W5Ta2Mo2 (Immm)

This crystal was derived from W5Mo4 (I4/mmm) by replacing 50% of the Mo by Ta in an ordered pattern.

VASP relaxed the cell in r2SCAN, with PBE PAW potentials (Mo_sv, Ta_pv, W_sv), a 450 eV cutoff, Gaussian smearing of 0.1 eV. That geometry also served for OFR2 (VASP). A copy was also relaxed with PBEsol (VASP) and the machine-learned potential MACE-MPA-0.

Computing times, on virtual CPUs of a shared AMD EPYC server
Method | k-points | One run
r2SCAN (VASP) | 11×11×11 | not given
r2SCAN (GPAW) | 11×11×11 | 28 min on 8 CPUs
PBEsol (VASP) | 11×11×11 | not given
OFR2 (VASP) | 11×11×11 | not given
MACE-MPA-0 | n/a | under 1 s on 1 CPU
One run is the wall time to compute the 9-atom cell from scratch, at fixed geometry with those k-points, plus any analysis of its bands, orbitals and charges, which differs between methods.

OFR2 is an orbital-free form of r2SCAN, made for metals, which takes the density's Laplacian in place of the kinetic energy density. The density of states is a broadened average over interpolated bands, and can be 20% or more from the value at the Fermi level itself.

Method | Formation energy (eV/atom) | Volume per atom (Å³) | Bulk modulus (GPa) | Density of states within 0.4 eV of E_F (states/eV per atom)
r2SCAN | −0.115 | 16.29 | n/a | 0.36
PBEsol | −0.110 | 16.00 | n/a | 0.40
MACE-MPA-0 | −0.107 | 16.38 | 338 | n/a
OFR2 | n/a | n/a | n/a | 0.40

It has no band gap in r2SCAN.

At 0 K, MACE-MPA-0 finds no imaginary vibration in a supercell of 18 atoms. Its r2SCAN energy of mixing from W5Mo4 and W5Ta4 in the I4/mmm structure is −79 meV/atom.

The crystal is orthorhombic (Immm). Its primitive cell in POSCAR format:
W5Ta2Mo2
1.0
0 -3.1892 0
-0.0054 -1.5946 6.781
-6.781 1.5946 0.0054
Ta Mo W
2 2 5
Direct
0.6661 0.3339 0.6661
0.3339 0.6661 0.3339
0 0.6708 0.6708
0 0.3292 0.3292
0 0 0
0.6644 0.004 0.3329
0.3356 0.996 0.6671
0.3356 0.3329 0.004
0.6644 0.6671 0.996